Relaxed structures: Mg2CdZnTe4

In Mg2CdZnTe4, every Te atom was replaced by S or Se. Each began in the structure of Mg2CdZnTe4, and the atoms and the lattice relaxed within its symmetry.

Mg2CdZnTe4 (Amm2), relaxed in r2SCAN+D3(BJ) (our DFT code):
{"group": "Amm2", "cell": {"a": 4.491, "b": 9.01, "c": 12.735}, "sites": [["Cd", "2a", 0, 0, 0.9986], ["Mg", "4e", 0.5, 0.2476, 0.75], ["Te", "2b", 0.5, 0, 0.1289], ["Te", "2b", 0.5, 0, 0.6173], ["Te", "4d", 0, 0.2393, 0.3775], ["Zn", "2a", 0, 0, 0.5003]]}

Mg2CdZnTe4 (Amm2), relaxed in r2SCAN-L (VASP):
{"group": "Amm2", "cell": {"a": 4.512, "b": 9.049, "c": 12.776}, "sites": [["Cd", "2a", 0, 0, 0.9981], ["Mg", "4e", 0.5, 0.2484, 0.7501], ["Te", "2b", 0.5, 0, 0.1296], ["Te", "2b", 0.5, 0, 0.6187], ["Te", "4d", 0, 0.2387, 0.3764], ["Zn", "2a", 0, 0, 0.5006]]}

Mg2CdZnSe4 (Amm2), relaxed in r2SCAN+D3(BJ) (our DFT code):
{"group": "Amm2", "cell": {"a": 4.163, "b": 8.362, "c": 11.751}, "sites": [["Cd", "2a", 0, 0, 0.9979], ["Mg", "4e", 0.5, 0.2483, 0.75], ["Se", "2b", 0.5, 0, 0.1314], ["Se", "2b", 0.5, 0, 0.6189], ["Se", "4d", 0, 0.2375, 0.3757], ["Zn", "2a", 0, 0, 0.5005]]}

Mg2CdZnSe4 (Amm2), relaxed in r2SCAN-L (VASP):
{"group": "Amm2", "cell": {"a": 4.182, "b": 8.4, "c": 11.811}, "sites": [["Cd", "2a", 0, 0, 0.9974], ["Mg", "4e", 0.5, 0.249, 0.7501], ["Se", "2b", 0.5, 0, 0.1322], ["Se", "2b", 0.5, 0, 0.6204], ["Se", "4d", 0, 0.2368, 0.3745], ["Zn", "2a", 0, 0, 0.5008]]}
